Relaxed structures: C16H4F6P2Se2

In C16H4F6P2Se2, every Se atom was replaced by O or Te. Each began in the structure of C16H4F6P2Se2, and the atoms and the lattice relaxed within its symmetry.

C16H4F6P2O2 (P-1), relaxed in HSE06+D3 (VASP):
{"group": "P-1", "cell": {"a": 3.821, "b": 6.162, "c": 15.799, "alpha": 87.29, "beta": 84.37, "gamma": 82.11}, "sites": [["C", "2i", 0.0106, 0.3285, 0.3445], ["C", "2i", 0.0239, 0.0877, 0.1324], ["C", "2i", 0.0348, 0.6961, 0.7392], ["C", "2i", 0.0783, 0.1038, 0.2213], ["C", "2i", 0.0823, 0.9005, 0.0136], ["C", "2i", 0.1716, 0.1557, 0.3926], ["C", "2i", 0.2393, 0.9343, 0.2721], ["C", "2i", 0.2866, 0.9567, 0.3566], ["F", "2i", 0.1002, 0.4791, 0.6186], ["F", "2i", 0.2155, 0.1856, 0.474], ["F", "2i", 0.3576, 0.7371, 0.2393], ["H", "2i", 0.1593, 0.5566, 0.7745], ["H", "2i", 0.4112, 0.8207, 0.3934], ["O", "2i", 0.1435, 0.892, 0.0962], ["P", "2i", 0.171, 0.7079, 0.9333]]}

C16H4F6P2O2 (P-1), relaxed in rVV10 (our DFT code):
{"group": "P-1", "cell": {"a": 3.722, "b": 6.103, "c": 15.778, "alpha": 91.5, "beta": 96.43, "gamma": 97.28}, "sites": [["C", "2i", 0.0979, 0.101, 0.0135], ["C", "2i", 0.1534, 0.9115, 0.134], ["C", "2i", 0.2254, 0.6919, 0.2627], ["C", "2i", 0.2981, 0.8953, 0.2227], ["C", "2i", 0.3502, 0.9536, 0.6418], ["C", "2i", 0.3581, 0.6686, 0.3467], ["C", "2i", 0.429, 0.1558, 0.6054], ["C", "2i", 0.4864, 0.9323, 0.7265], ["F", "2i", 0.2848, 0.4726, 0.3846], ["F", "2i", 0.2997, 0.1865, 0.5233], ["F", "2i", 0.4007, 0.7311, 0.7604], ["H", "2i", 0.0649, 0.55, 0.2276], ["H", "2i", 0.1874, 0.8151, 0.6053], ["O", "2i", 0.2421, 0.1117, 0.097], ["P", "2i", 0.1133, 0.2976, 0.9326]]}

C16H4F6P2O2 (P-1), relaxed in r2SCAN+rVV10 (our DFT code):
{"group": "P-1", "cell": {"a": 3.685, "b": 6.07, "c": 15.692, "alpha": 86.39, "beta": 83.37, "gamma": 83.71}, "sites": [["C", "2i", 0.0076, 0.33, 0.3458], ["C", "2i", 0.0174, 0.0867, 0.1336], ["C", "2i", 0.0406, 0.6944, 0.7383], ["C", "2i", 0.0737, 0.1037, 0.2225], ["C", "2i", 0.0856, 0.9001, 0.0139], ["C", "2i", 0.1732, 0.1563, 0.3945], ["C", "2i", 0.2394, 0.9332, 0.2739], ["C", "2i", 0.2896, 0.9555, 0.3588], ["F", "2i", 0.1045, 0.4775, 0.6171], ["F", "2i", 0.2195, 0.1877, 0.4759], ["F", "2i", 0.3603, 0.7358, 0.2411], ["H", "2i", 0.1675, 0.5542, 0.7741], ["H", "2i", 0.4171, 0.8186, 0.396], ["O", "2i", 0.1445, 0.8899, 0.0973], ["P", "2i", 0.1837, 0.7065, 0.9333]]}

C16H4F6P2Te2 (P-1), relaxed in HSE06+D3 (VASP):
{"group": "P-1", "cell": {"a": 4.141, "b": 6.278, "c": 16.279, "alpha": 95.72, "beta": 96.01, "gamma": 97.43}, "sites": [["C", "2i", 0.071, 0.1058, 0.9999], ["C", "2i", 0.2175, 0.9444, 0.1549], ["C", "2i", 0.2294, 0.7098, 0.2703], ["C", "2i", 0.324, 0.9826, 0.6271], ["C", "2i", 0.3339, 0.9052, 0.2391], ["C", "2i", 0.3461, 0.6697, 0.3485], ["C", "2i", 0.4293, 0.1779, 0.6004], ["C", "2i", 0.4445, 0.9466, 0.7059], ["F", "2i", 0.2431, 0.4824, 0.377], ["F", "2i", 0.3182, 0.2218, 0.5244], ["F", "2i", 0.335, 0.7532, 0.7304], ["H", "2i", 0.0516, 0.5872, 0.2329], ["H", "2i", 0.1511, 0.861, 0.588], ["P", "2i", 0.028, 0.2501, 0.9136], ["Te", "2i", 0.3422, 0.2372, 0.1107]]}

C16H4F6P2Te2 (P-1), relaxed in rVV10 (our DFT code):
{"group": "P-1", "cell": {"a": 4.085, "b": 6.185, "c": 16.173, "alpha": 96.84, "beta": 94.52, "gamma": 96.93}, "sites": [["C", "2i", 0.074, 0.107, 0.9996], ["C", "2i", 0.2153, 0.9439, 0.1572], ["C", "2i", 0.225, 0.7061, 0.2729], ["C", "2i", 0.3165, 0.9802, 0.6248], ["C", "2i", 0.3317, 0.905, 0.2412], ["C", "2i", 0.3461, 0.6658, 0.3512], ["C", "2i", 0.4235, 0.1794, 0.5979], ["C", "2i", 0.4413, 0.9443, 0.7035], ["F", "2i", 0.2403, 0.4745, 0.3804], ["F", "2i", 0.3071, 0.2255, 0.5218], ["F", "2i", 0.3289, 0.7455, 0.7283], ["H", "2i", 0.0435, 0.5814, 0.2359], ["H", "2i", 0.1401, 0.8565, 0.5858], ["P", "2i", 0.0393, 0.2549, 0.9125], ["Te", "2i", 0.3523, 0.2447, 0.1123]]}

C16H4F6P2Te2 (P-1), relaxed in r2SCAN+D3(BJ) (our DFT code):
{"group": "P-1", "cell": {"a": 4.078, "b": 6.206, "c": 16.168, "alpha": 96.92, "beta": 94.87, "gamma": 96.66}, "sites": [["C", "2i", 0.0732, 0.1066, 0.0001], ["C", "2i", 0.2154, 0.943, 0.1556], ["C", "2i", 0.223, 0.7067, 0.2705], ["C", "2i", 0.3209, 0.9847, 0.6266], ["C", "2i", 0.3308, 0.9033, 0.2395], ["C", "2i", 0.3422, 0.6658, 0.3485], ["C", "2i", 0.4288, 0.1815, 0.6002], ["C", "2i", 0.4432, 0.9479, 0.7052], ["F", "2i", 0.2371, 0.4783, 0.3769], ["F", "2i", 0.3157, 0.2274, 0.525], ["F", "2i", 0.331, 0.7538, 0.7291], ["H", "2i", 0.0411, 0.5847, 0.2332], ["H", "2i", 0.1448, 0.863, 0.5875], ["P", "2i", 0.0346, 0.2536, 0.9142], ["Te", "2i", 0.3471, 0.239, 0.112]]}

C16H4F6P2Te2 (P-1), relaxed in r2SCAN+rVV10 (our DFT code):
{"group": "P-1", "cell": {"a": 4.048, "b": 6.167, "c": 16.123, "alpha": 97.28, "beta": 94.7, "gamma": 96.26}, "sites": [["C", "2i", 0.0738, 0.1069, 0.0002], ["C", "2i", 0.2157, 0.9432, 0.156], ["C", "2i", 0.2226, 0.7066, 0.2711], ["C", "2i", 0.3177, 0.9838, 0.6258], ["C", "2i", 0.3316, 0.9035, 0.24], ["C", "2i", 0.3424, 0.6659, 0.3493], ["C", "2i", 0.4267, 0.1812, 0.5994], ["C", "2i", 0.4407, 0.9474, 0.7046], ["F", "2i", 0.2361, 0.4783, 0.378], ["F", "2i", 0.3132, 0.2272, 0.5241], ["F", "2i", 0.327, 0.753, 0.7287], ["H", "2i", 0.0382, 0.5845, 0.2339], ["H", "2i", 0.14, 0.8617, 0.5867], ["P", "2i", 0.0359, 0.2542, 0.9141], ["Te", "2i", 0.3494, 0.2398, 0.1123]]}
